Relaxed structures: Ga2Al2SbAs3

In Ga2Al2SbAs3, one Sb atom in 4 was replaced by Si, Ge or Se. All runs used one cell of 32 atoms, in which the atoms and the lattice relaxed.

Ga2Al2SbAs3 (P-4m2), relaxed in PBEsol (GPAW):
{"group": "P-4m2", "cell": {"a": 4.108, "c": 11.596}, "sites": [["Al", "2g", 0, 0.5, 0.1395], ["As", "1d", 0, 0, 0.5], ["As", "2f", 0.5, 0.5, 0.259], ["Ga", "2g", 0, 0.5, 0.62], ["Sb", "1a", 0, 0, 0]]}

Si substituting for Sb in Ga2Al2SbAs3 (P-4m2), 1 in 4, spin-polarized, relaxed in PBEsol (GPAW):
{"group": "I-4m2", "cell": {"a": 8.128, "c": 23.324}, "sites": [["Al", "8i", 0, 0.2331, 0.0667], ["Al", "8i", 0, 0.2515, 0.57], ["As", "2c", 0, 0.5, 0.25], ["As", "2d", 0, 0.5, 0.75], ["As", "4e", 0, 0, 0.251], ["As", "16j", 0.2473, 0.2487, 0.1286], ["Ga", "8i", 0, 0.2496, 0.8099], ["Ga", "8i", 0, 0.2516, 0.311], ["Sb", "2b", 0, 0, 0.5], ["Sb", "4f", 0, 0.5, 0.0009], ["Si", "2a", 0, 0, 0]]}

Ge substituting for Sb in Ga2Al2SbAs3 (P-4m2), 1 in 4, spin-polarized, relaxed in PBEsol (GPAW):
{"group": "I-4m2", "cell": {"a": 8.134, "c": 23.353}, "sites": [["Al", "8i", 0, 0.2357, 0.0677], ["Al", "8i", 0, 0.2508, 0.5698], ["As", "2c", 0, 0.5, 0.25], ["As", "2d", 0, 0.5, 0.75], ["As", "4e", 0, 0, 0.2506], ["As", "16j", 0.2482, 0.2491, 0.1289], ["Ga", "8i", 0, 0.2499, 0.81], ["Ga", "8i", 0, 0.2511, 0.3107], ["Ge", "2a", 0, 0, 0], ["Sb", "2b", 0, 0, 0.5], ["Sb", "4f", 0, 0.5, 0.0006]]}

Se substituting for Sb in Ga2Al2SbAs3 (P-4m2), 1 in 4, relaxed in PBEsol (GPAW):
{"group": "I-4m2", "cell": {"a": 8.198, "c": 23.146}, "sites": [["Al", "8i", 0, 0.2461, 0.0686], ["Al", "8i", 0, 0.2495, 0.5703], ["As", "2c", 0, 0.5, 0.25], ["As", "2d", 0, 0.5, 0.75], ["As", "4e", 0, 0, 0.2529], ["As", "16j", 0.2462, 0.2476, 0.8713], ["Ga", "8i", 0, 0.2476, 0.8087], ["Ga", "8i", 0, 0.2543, 0.3118], ["Sb", "2b", 0, 0, 0.5], ["Sb", "4f", 0, 0.5, 0.5007], ["Se", "2a", 0, 0, 0]]}
